Hexagonal Tm3Mn8In from first principles

The starting structure is that of Nd3Ni8Al (P63/mmc), with Nd replaced by Tm, Ni replaced by Mn, and Al replaced by In.

VASP relaxed the atoms and the lattice in PBE, with PBE PAW potentials (Mn_pv, In_d, Tm_3), a 520 eV cutoff, Gaussian smearing of 0.1 eV and 6×6×2 k-points along the computed cell's own vectors. The spins are collinear and spin–orbit coupling is left out, so no moment has an orbital part. An atom's moment is the part within a sphere round it, so the atoms' moments needn't add up to the cell's. In a test, such moments on V to Ni lay typically 0.2 to 0.4 μB from measured ordered moments.

Computing times, on virtual CPUs of a shared Intel Xeon server
Method | k-points | Work | Runs | Total CPU time
PBE (VASP) | 6×6×2 | 1 cell of 24 atoms, relaxed | 4 | 19 h
A total includes any relaxation, mostly from another method's geometry, and further runs for band edges, spin states, other properties or references, whose cells and meshes can differ.

The 4f electrons of Tm are frozen in the core, as in Tm³⁺, so no computed moment includes theirs. By Hund's rules the free ion has 7 μB, from spin and orbit together, and a crystal's field can lower that. The PBE formation energy is against the pure elements, each relaxed by the same method, and has no fitted corrections. In a test on known compounds, such values lay typically 0.05 eV per atom from measured enthalpies, and over 0.18 in one case of ten.

The crystal is hexagonal, P63/mmc (No. 194), with a = 5.287 Å, c = 16.541 Å. These and the sites are of the conventional cell, and the computed one has 24 atoms.

Element | Site | Position | Spin moment in PBE, without the 4f electrons of Tm (μB)
Mn | 12k | 0.1690, 0.3380, 0.1383 | 2.37
Mn | 2c | 1/3, 2/3, 1/4 | −1.75
Mn | 2b | 0, 0, 1/4 | −2.05
In | 2a | 0, 0, 0 | −0.05
Tm | 4f | 2/3, 1/3, 0.0445 | −0.25
Tm | 2d | 2/3, 1/3, 1/4 | −0.11

Net spin moment of the 24-atom cell, without the 4f electrons of Tm: PBE gives 20.74 μB
Formation energy: PBE gives 0.045 eV/atom
Volume: PBE gives 16.68 Å³ per atom

In PBE the state given has antiparallel spins that don't cancel, and no gap or one of under 0.1 eV. Its spins started with sizes of 4 μB on Mn. The crystal was relaxed from a start with parallel spins. No other order was tried, so the true one is left open. The relaxation kept the symmetry of the atoms and their starting spins. Any distortions of under 0.02 Å were then averaged out.

As the formation energy is positive, the crystal is unstable against its elements in this method.